Relaxed structures: CaFeGaO4

One point defect at a time was put into CaFeGaO4: O vacancy (4-fold site); Li interstitial. The perfect cell has 28 atoms. Its lattice was held, and the atoms relaxed.

A neutral O vacancy (4-fold site) in CaFeGaO4 (Cmcm), 28-atom cell, spin-polarized, relaxed in r2SCAN:
27
Lattice="-6.0952 0 0 0 0 -6.4057 0 -9.2618 0" pbc="T T T"
Ca -6.078 -9.254 -6.313
O -3.005 -6.989 -6.319
O -3.04 -2.406 -5.963
Fe -6.079 -3.212 -5.194
O -4.725 -4.647 -4.993
Ga -6.072 -5.952 -4.933
O -1.348 -4.654 -4.918
Fe -3.004 -7.932 -4.702
O -1.64 -0.031 -4.658
O -4.296 -0.097 -4.643
Ga -2.924 -1.395 -4.432
O -5.99 -2.308 -3.527
O -6.006 -6.893 -3.374
Ca -3.066 -4.718 -3.41
Ca -6.021 -9.193 -3.102
O -3.002 -6.969 -3.077
O -2.68 -2.391 -2.835
Ga -0.842 -2.868 -2.079
O -1.435 -4.601 -1.774
Fe -0.276 -6.12 -1.723
O -4.393 -9.19 -1.481
Ga -2.98 -7.947 -1.503
O -1.663 -0.008 -1.482
Fe -3.181 -1.369 -1.123
O -0.081 -2.343 -0.478
O -6.056 -6.915 -0.078
Ca -2.973 -4.682 -0.055

A neutral O vacancy (4-fold site) in CaFeGaO4 (Cmcm), 28-atom cell, spin-polarized, relaxed in PBEsol:
27
Lattice="-6.0561 0 0 0 0 -6.4103 0 -9.2259 0" pbc="T T T"
O -2.986 -6.93 -6.337
Ca -5.995 -0.018 -6.305
O -3.046 -2.359 -6.053
Fe -0.005 -3.195 -5.176
O -4.711 -4.621 -4.976
Ga -0.005 -5.933 -4.912
O -1.374 -4.623 -4.902
Fe -2.968 -7.869 -4.721
O -1.596 -0.029 -4.669
O -4.274 -0.084 -4.648
Ga -2.9 -1.372 -4.492
O -5.941 -2.304 -3.513
Ca -3.077 -4.717 -3.395
O -5.98 -6.854 -3.327
Ca -5.958 -9.158 -3.108
O -2.994 -6.935 -3.087
O -2.687 -2.382 -2.866
Ga -0.802 -2.899 -2.062
O -1.458 -4.607 -1.761
Fe -0.326 -6.13 -1.687
O -4.332 -9.191 -1.475
Ga -2.953 -7.89 -1.507
O -1.631 -0.016 -1.478
Fe -3.049 -1.363 -1.226
O -0.094 -2.347 -0.447
O -6.019 -6.9 -0.062
Ca -2.984 -4.645 -0.041

A neutral Li interstitial in CaFeGaO4 (Cmcm), 28-atom cell, spin-polarized, relaxed in r2SCAN:
29
Lattice="-6.0952 0 0 0 0 -6.4057 0 -9.2618 0" pbc="T T T"
O -5.952 -6.906 -6.389
Fe -3.037 -7.984 -4.913
O -1.42 -4.793 -4.887
Fe -0.311 -3.181 -4.922
Ga -3.027 -1.417 -4.895
O -4.378 -0.102 -4.876
O -1.682 -0.089 -4.875
Ga -6.044 -5.946 -4.817
O -4.766 -4.573 -4.737
O -3.071 -7.132 -3.259
O -0.003 -6.932 -3.252
Li -4.63 -3.296 -3.348
O -3.054 -2.406 -3.331
Ca -6.081 -0.024 -3.264
Ca -2.853 -4.935 -3.218
O -0.091 -2.375 -3.167
O -4.754 -4.502 -1.754
Ga -3.037 -8.023 -1.663
Fe -3.004 -1.454 -1.673
O -4.374 -0.082 -1.67
O -1.673 -0.05 -1.668
Fe -6.025 -6.017 -1.624
O -1.371 -4.69 -1.555
Ga -0.16 -3.286 -1.567
Ca -6.068 -9.24 -0.071
O -3.013 -7.039 -0.119
O -0.029 -2.267 -0.098
Ca -3.163 -4.677 -0.013
O -3 -2.365 -0.048

A neutral Li interstitial in CaFeGaO4 (Cmcm), 28-atom cell, spin-polarized, relaxed in PBEsol:
29
Lattice="-6.0561 0 0 0 0 -6.4103 0 -9.2259 0" pbc="T T T"
Fe -3.016 -7.936 -4.907
O -1.425 -4.746 -4.91
Fe -0.307 -3.193 -4.91
Ga -2.978 -1.403 -4.896
O -4.353 -0.111 -4.872
O -1.641 -0.074 -4.876
Ga -6.014 -5.934 -4.838
O -4.766 -4.51 -4.748
O -0.011 -6.9 -3.271
Li -4.587 -3.252 -3.321
O -3.001 -2.407 -3.329
Ca -6.03 -0.01 -3.265
O -3.061 -7.104 -3.247
Ca -2.841 -4.93 -3.226
O -0.11 -2.368 -3.198
O -4.731 -4.471 -1.77
Fe -2.96 -1.468 -1.672
O -4.346 -0.108 -1.664
O -1.635 -0.058 -1.661
Ga -3.012 -8.001 -1.646
Fe -5.991 -6.006 -1.642
O -1.391 -4.683 -1.563
Ga -0.192 -3.274 -1.57
Ca -6.013 -9.205 -0.062
O -2.993 -6.998 -0.107
O -0.041 -2.281 -0.067
O -5.905 -6.876 -0.002
Ca -3.17 -4.658 -0.033
O -2.971 -2.368 -0.047
